Cs4Au4Se2TeS (Imm2)

Cs4Au4Se2TeS was modelled from Rb2Au2SeTe (Amm2) by replacing 50% of the Te by S in an ordered pattern, then replacing Rb by Cs.

We optimised the atoms and lattice with plane-wave HSE06 in our DFT code, keeping the symmetry. For comparison we relaxed it with r2SCAN (our DFT code) and the hybrid HISS (our DFT code).

Computing times, on virtual CPUs of a shared AMD EPYC server
Method | k-points | One run
HSE06 (our DFT code) | 3×3×3 | 2.4 min on 2 CPUs
r2SCAN (our DFT code) | 4×4×4 | 2.8 min on 1 CPU
HISS (our DFT code) | 3×3×3 | 2.5 min on 2 CPUs
One run is the wall time to compute the 12-atom cell from scratch, at fixed geometry with those k-points, plus any analysis of its bands, orbitals and charges, which differs between methods. Semilocal runs correct the energies, forces and stresses of HSE06 (our DFT code) and HISS (our DFT code) for a coarse k-mesh, and a single run's time leaves them out.

Spin-orbit coupling is left out of the properties listed below, though the crystal holds Te. The formation energy's elemental references include the S8 molecule. HISS is a doubly range-separated hybrid on PBE, with exact exchange only at middle range. The HSE06 k-mesh is coarse, which can put its gap about 0.05 eV off.

The crystal is orthorhombic (Imm2). Its primitive cell in extended XYZ format, in Å:
12
Lattice="0 7.3794 0 0 0 -8.7157 -7.3097 3.6897 -4.3578" pbc="T T T"
Se -3.853 3.69 -2.87
Se -3.457 7.379 -7.228
Cs 0 0 -0.191
Cs 0 3.69 -4.322
Cs -3.715 3.69 -6.755
Cs -3.595 7.379 -2.397
S 0 0 -3.966
Te 0 3.69 -8.352
Au -5.618 3.69 -9.908
Au -5.317 7.379 -5.655
Au -1.992 3.69 -1.297
Au -1.692 7.379 -5.551

Property | HSE06 | r2SCAN | HISS
Band gap (eV) | 2.56 | 2.06 | 2.83
Formation energy (eV/atom) | −0.839 | −0.879 | n/a
Volume per atom (Å³) | 39.18 | 37.62 | 38.19
Harmonic-mean electron mass (m_e) | n/a | 0.408 | 0.411
Harmonic-mean hole mass (m_e) | n/a | 0.79 | 0.74

In HSE06 the gap is indirect. Local-orbital LDA in the program SIESTA disagrees on the volume per atom, giving 32.35 Å³. The machine-learned potential SevenNet-0 has no result, as it relaxes the parent to another structure.

At 0 K, HSE06 finds no imaginary vibration at the zone centre, though PBEsol in our DFT code finds a vibration that is very soft or unstable.